Trigonal Pb3MgSnS5 from first principles

Pb3MgSnS5 was modelled from Pb3CdSnS5 (R3m; itself made from PbS by substitution) by replacing Cd by Mg.

HSE06: hybrid DFT (our DFT code), gave the structure
r2SCAN: meta-GGA DFT (our DFT code), relaxed for itself
PET-OMat-S: machine-learned potential, relaxed for itself

Computing times, on virtual CPUs of a shared AMD EPYC server
Method | k-points | One run
HSE06 (our DFT code) | 7×7×7 | 63 s on 12 CPUs
r2SCAN (our DFT code) | 7×7×7 | 1.8 min on 1 CPU
SCAN (VASP) | 7×7×7 | not given
r2SCAN-L (VASP) | 7×7×7 | not given
LC-ωPBE (our DFT code) | 4×4×4 | 2.7 min on 2 CPUs
PET-OMat-S | n/a | under 1 s on 1 CPU
One run is the wall time to compute the 10-atom cell from scratch, at fixed geometry with those k-points, plus any analysis of its bands, orbitals and charges, which differs between methods.

Spin-orbit coupling is left out of the properties listed below, though the crystal holds Pb. The formation energy's elemental references include the S8 molecule.

data_Pb3MgSnS5
_symmetry_space_group_name_H-M 'R3m'
_symmetry_Int_Tables_number 160
_cell_length_a 4.08
_cell_length_b 4.08
_cell_length_c 50.651
_cell_angle_alpha 90
_cell_angle_beta 90
_cell_angle_gamma 120
loop_
_atom_site_label
_atom_site_fract_x
_atom_site_fract_y
_atom_site_fract_z
S1 0 0 0.6987
S2 0 0 0.0984
S3 0 0 0.5023
S4 0 0 0.9068
S5 0 0 0.294
Mg1 0 0 0.6003
Sn1 0 0 0.3985
Pb1 0 0 0.9966
Pb2 0 0 0.8004
Pb3 0 0 0.204

Property | HSE06 | r2SCAN | PET-OMat-S
Band gap (eV) | 0.53 | 0.34 | n/a
Formation energy (eV/atom) | −0.686 | −0.792 | −0.665
Volume per atom (Å³) | 24.34 | 24.41 | 24.71
Bulk modulus (GPa) | n/a | n/a | 55
Harmonic-mean electron mass (m_e) | n/a | 0.278 | n/a
Harmonic-mean hole mass (m_e) | n/a | 0.19 | n/a

In HSE06 the gap is indirect. LC-ωPBE typically makes a semiconductor's gap 4.5 eV too wide. The hybrid LC-ωPBE in our DFT code disagrees on the band gap, giving 4.26 eV. Local-orbital LDA in the program CP2K disagrees on the band gap, giving 0.00 eV.

At 0 K, PBEsol in our DFT code finds no imaginary vibration at the zone centre.